Relaxed structures: ScZrBi

In ScZrBi, every Sc atom was replaced by Ti, Er or Lu. Each began in the structure of ScZrBi, and the atoms and the lattice relaxed within its symmetry.

ScZrBi (P4/nmm), relaxed in PBEsol (our DFT code):
{"group": "P4/nmm", "origin": 2, "cell": {"a": 4.225, "c": 7.935}, "sites": [["Bi", "2c", 0.25, 0.25, 0.283], ["Sc", "2c", 0.25, 0.25, 0.6581], ["Zr", "2a", 0.25, 0.75, 0]]}

ScZrBi (P4/nmm), relaxed in vdW-DF3-opt2 (Quantum ESPRESSO):
{"group": "P4/nmm", "origin": 2, "cell": {"a": 4.251, "c": 7.951}, "sites": [["Bi", "2c", 0.25, 0.25, 0.2854], ["Sc", "2c", 0.25, 0.25, 0.6612], ["Zr", "2a", 0.25, 0.75, 0]]}

ScZrBi (P4/nmm), relaxed in PBEsol+U (VASP):
{"group": "P4/nmm", "origin": 2, "cell": {"a": 4.231, "c": 7.94}, "sites": [["Bi", "2c", 0.25, 0.25, 0.2834], ["Sc", "2c", 0.25, 0.25, 0.6587], ["Zr", "2a", 0.25, 0.75, 0]]}

ScZrBi (P4/nmm), relaxed in HSE06 (our DFT code):
{"group": "P4/nmm", "origin": 2, "cell": {"a": 4.286, "c": 7.916}, "sites": [["Bi", "2c", 0.25, 0.25, 0.2833], ["Sc", "2c", 0.25, 0.25, 0.662], ["Zr", "2a", 0.25, 0.75, 0]]}

ScZrBi (P4/nmm), relaxed in WC (SIESTA):
{"group": "P4/nmm", "origin": 2, "cell": {"a": 4.247, "c": 7.93}, "sites": [["Bi", "2c", 0.25, 0.25, 0.2861], ["Sc", "2c", 0.25, 0.25, 0.6626], ["Zr", "2a", 0.25, 0.75, 0]]}

TiZrBi (P4/nmm), relaxed in vdW-DF3-opt2 (Quantum ESPRESSO):
{"group": "P4/nmm", "origin": 2, "cell": {"a": 4.207, "c": 7.536}, "sites": [["Bi", "2c", 0.25, 0.25, 0.3059], ["Ti", "2c", 0.25, 0.25, 0.6844], ["Zr", "2a", 0.25, 0.75, 0]]}

TiZrBi (P4/nmm), relaxed in PBEsol+U (VASP):
{"group": "P4/nmm", "origin": 2, "cell": {"a": 4.179, "c": 7.52}, "sites": [["Bi", "2c", 0.25, 0.25, 0.3042], ["Ti", "2c", 0.25, 0.25, 0.6807], ["Zr", "2a", 0.25, 0.75, 0]]}

TiZrBi (P4/nmm), relaxed in r2SCAN (our DFT code):
{"group": "P4/nmm", "origin": 2, "cell": {"a": 4.238, "c": 7.545}, "sites": [["Bi", "2c", 0.25, 0.25, 0.3033], ["Ti", "2c", 0.25, 0.25, 0.6819], ["Zr", "2a", 0.25, 0.75, 0]]}

TiZrBi (P4/nmm), relaxed in HSE06 (our DFT code):
{"group": "P4/nmm", "origin": 2, "cell": {"a": 4.214, "c": 7.509}, "sites": [["Bi", "2c", 0.25, 0.25, 0.2997], ["Ti", "2c", 0.25, 0.25, 0.6747], ["Zr", "2a", 0.25, 0.75, 0]]}

ErZrBi (P4/nmm), spin-polarized, relaxed in r2SCAN (our DFT code):
{"group": "P4/nmm", "origin": 2, "cell": {"a": 4.452, "c": 8.258}, "sites": [["Bi", "2c", 0.25, 0.25, 0.2703], ["Er", "2c", 0.25, 0.25, 0.6669], ["Zr", "2a", 0.25, 0.75, 0]]}

ErZrBi (P4/nmm), spin-polarized, relaxed in HSE06 (our DFT code):
{"group": "P4/nmm", "origin": 2, "cell": {"a": 4.468, "c": 8.431}, "sites": [["Bi", "2c", 0.25, 0.25, 0.2607], ["Er", "2c", 0.25, 0.25, 0.6645], ["Zr", "2a", 0.25, 0.75, 0]]}

LuZrBi (P4/nmm), relaxed in PBEsol+U (VASP):
{"group": "P4/nmm", "origin": 2, "cell": {"a": 4.302, "c": 8.089}, "sites": [["Bi", "2c", 0.25, 0.25, 0.2744], ["Lu", "2c", 0.25, 0.25, 0.6563], ["Zr", "2a", 0.25, 0.75, 0]]}

LuZrBi (P4/nmm), relaxed in r2SCAN (our DFT code):
{"group": "P4/nmm", "origin": 2, "cell": {"a": 4.347, "c": 8.146}, "sites": [["Bi", "2c", 0.25, 0.25, 0.2758], ["Lu", "2c", 0.25, 0.25, 0.6578], ["Zr", "2a", 0.25, 0.75, 0]]}

LuZrBi (P4/nmm), relaxed in HSE06 (our DFT code):
{"group": "P4/nmm", "origin": 2, "cell": {"a": 4.357, "c": 8.12}, "sites": [["Bi", "2c", 0.25, 0.25, 0.2733], ["Lu", "2c", 0.25, 0.25, 0.6585], ["Zr", "2a", 0.25, 0.75, 0]]}

LuZrBi (P4/nmm), relaxed in WC (SIESTA):
{"group": "P4/nmm", "origin": 2, "cell": {"a": 4.318, "c": 8.067}, "sites": [["Bi", "2c", 0.25, 0.25, 0.2774], ["Lu", "2c", 0.25, 0.25, 0.6604], ["Zr", "2a", 0.25, 0.75, 0]]}

TiZrBi (P4/nmm), held on the lattice of ScZrBi, relaxed in PBEsol (our DFT code):
{"group": "P4/nmm", "origin": 2, "cell": {"a": 4.225, "c": 7.935}, "sites": [["Bi", "2c", 0.25, 0.25, 0.2966], ["Ti", "2c", 0.25, 0.25, 0.67], ["Zr", "2a", 0.25, 0.75, 0]]}

TiZrBi (P4/nmm), held on the lattice of ScZrBi, relaxed in PBEsol+U (VASP):
{"group": "P4/nmm", "origin": 2, "cell": {"a": 4.231, "c": 7.939}, "sites": [["Bi", "2c", 0.25, 0.25, 0.2981], ["Ti", "2c", 0.25, 0.25, 0.6733], ["Zr", "2a", 0.25, 0.75, 0]]}

TiZrBi (P4/nmm), held on the lattice of ScZrBi, relaxed in r2SCAN (our DFT code):
{"group": "P4/nmm", "origin": 2, "cell": {"a": 4.291, "c": 7.966}, "sites": [["Bi", "2c", 0.25, 0.25, 0.3], ["Ti", "2c", 0.25, 0.25, 0.682], ["Zr", "2a", 0.25, 0.75, 0]]}

TiZrBi (P4/nmm), held on the lattice of ScZrBi, relaxed in HSE06 (our DFT code):
{"group": "P4/nmm", "origin": 2, "cell": {"a": 4.284, "c": 7.918}, "sites": [["Bi", "2c", 0.25, 0.25, 0.2948], ["Ti", "2c", 0.25, 0.25, 0.6677], ["Zr", "2a", 0.25, 0.75, 0]]}
